Relaxed structures: AgCuSn2

In AgCuSn2, every Cu atom was replaced by Ni or Au. Each began in the structure of AgCuSn2, and the atoms and the lattice relaxed within its symmetry.

AgCuSn2 (P-3m1), relaxed in PBE (VASP):
{"group": "P-3m1", "cell": {"a": 4.288, "c": 5.437}, "sites": [["Ag", "1b", 0, 0, 0.5], ["Cu", "1a", 0, 0, 0], ["Sn", "2d", "1/3", "2/3", 0.2129]]}

AgAuSn2 (P-3m1), held on the lattice of AgCuSn2, relaxed in PBE (VASP):
{"group": "P-3m1", "cell": {"a": 4.288, "c": 5.437}, "sites": [["Ag", "1b", 0, 0, 0.5], ["Au", "1a", 0, 0, 0], ["Sn", "2d", "1/3", "2/3", 0.2413]]}
